Relaxed structures: ZrSn3S8

In ZrSn3S8, a fraction x of the Zr atoms was replaced by Hf. Every composition used one cell of 24 atoms with 2 of these sites, and the atoms and the lattice relaxed.

ZrSn3S8 (Cm), relaxed in r2SCAN+D3(BJ) (VASP):
{"group": "Cm", "cell": {"a": 6.339, "b": 3.667, "c": 23.731, "beta": 90.01}, "sites": [["S", "2a", 0.0002, 0, 0.1261], ["S", "2a", 0.0003, 0, 0.6267], ["S", "2a", 0.1664, 0.5, 0.9972], ["S", "2a", 0.1666, 0.5, 0.2492], ["S", "2a", 0.1668, 0.5, 0.7497], ["S", "2a", 0.1668, 0.5, 0.4994], ["S", "2a", 0.3331, 0, 0.3764], ["S", "2a", 0.3332, 0, 0.8755], ["Sn", "2a", 0.3334, 0, 0.1876], ["Sn", "2a", 0.3335, 0, 0.6882], ["Sn", "2a", 0.4999, 0.5, 0.4379], ["Zr", "2a", 0.4998, 0.5, 0.9363]]}

ZrSn3S8 (Cm), relaxed in rev-vdW-DF2 (VASP):
{"group": "Cm", "cell": {"a": 6.366, "b": 3.684, "c": 23.528, "beta": 90.01}, "sites": [["S", "2a", 0, 0, 0.1247], ["S", "2a", 0.0002, 0, 0.6249], ["S", "2a", 0.1665, 0.5, 0.251], ["S", "2a", 0.1667, 0.5, 0.9978], ["S", "2a", 0.1667, 0.5, 0.7512], ["S", "2a", 0.1667, 0.5, 0.501], ["S", "2a", 0.3331, 0, 0.3748], ["S", "2a", 0.3335, 0, 0.8748], ["Sn", "2a", 0.3333, 0, 0.1878], ["Sn", "2a", 0.3334, 0, 0.688], ["Sn", "2a", 0.4999, 0.5, 0.4378], ["Zr", "2a", 0.0001, 0, 0.9363]]}

HfZrSn6S16 (Cm), relaxed in rev-vdW-DF2 (VASP):
{"group": "Cm", "cell": {"a": 47.524, "b": 3.678, "c": 6.357, "beta": 97.68}, "sites": [["Hf", "2a", 0.0318, 0, 0.0312], ["S", "2a", 0.0012, 0, 0.6701], ["S", "2a", 0.0013, 0.5, 0.1644], ["S", "2a", 0.0622, 0.5, 0.8977], ["S", "2a", 0.0624, 0, 0.3924], ["S", "2a", 0.1244, 0, 0.7908], ["S", "2a", 0.1244, 0.5, 0.291], ["S", "2a", 0.1875, 0, 0.1875], ["S", "2a", 0.1875, 0.5, 0.6876], ["S", "2a", 0.2495, 0.5, 0.4164], ["S", "2a", 0.2495, 0, 0.9164], ["S", "2a", 0.3126, 0, 0.646], ["S", "2a", 0.3126, 0.5, 0.146], ["S", "2a", 0.3746, 0, 0.0417], ["S", "2a", 0.3746, 0.5, 0.5417], ["S", "2a", 0.4377, 0.5, 0.9384], ["S", "2a", 0.4377, 0, 0.4384], ["Sn", "2a", 0.156, 0.5, 0.9892], ["Sn", "2a", 0.156, 0, 0.4893], ["Sn", "2a", 0.2811, 0, 0.2812], ["Sn", "2a", 0.2811, 0.5, 0.7812], ["Sn", "2a", 0.4062, 0.5, 0.2401], ["Sn", "2a", 0.4062, 0, 0.7401], ["Zr", "2a", 0.0318, 0.5, 0.5311]]}

HfSn3S8 (Cm), relaxed in r2SCAN+D3(BJ) (VASP):
{"group": "Cm", "cell": {"a": 6.317, "b": 3.654, "c": 23.77, "beta": 90.0}, "sites": [["Hf", "2a", 0.4992, 0.5, 0.0635], ["S", "2a", 0.0002, 0, 0.3734], ["S", "2a", 0.0007, 0, 0.8742], ["S", "2a", 0.1658, 0.5, 0.0038], ["S", "2a", 0.1666, 0.5, 0.2502], ["S", "2a", 0.1669, 0.5, 0.5005], ["S", "2a", 0.1671, 0.5, 0.751], ["S", "2a", 0.3326, 0, 0.1232], ["S", "2a", 0.3333, 0, 0.6237], ["Sn", "2a", 0.0001, 0, 0.5622], ["Sn", "2a", 0.3334, 0, 0.3118], ["Sn", "2a", 0.334, 0, 0.8126]]}

HfSn3S8 (Cm), relaxed in rev-vdW-DF2 (VASP):
{"group": "Cm", "cell": {"a": 6.347, "b": 3.673, "c": 23.567, "beta": 90.01}, "sites": [["Hf", "2a", 0.4993, 0.5, 0.9365], ["S", "2a", 0, 0, 0.6249], ["S", "2a", 0.0006, 0, 0.1244], ["S", "2a", 0.166, 0.5, 0.9971], ["S", "2a", 0.1666, 0.5, 0.7513], ["S", "2a", 0.167, 0.5, 0.5011], ["S", "2a", 0.1671, 0.5, 0.2508], ["S", "2a", 0.3327, 0, 0.8759], ["S", "2a", 0.3333, 0, 0.3747], ["Sn", "2a", 0.0001, 0, 0.4378], ["Sn", "2a", 0.3333, 0, 0.6881], ["Sn", "2a", 0.3339, 0, 0.1875]]}
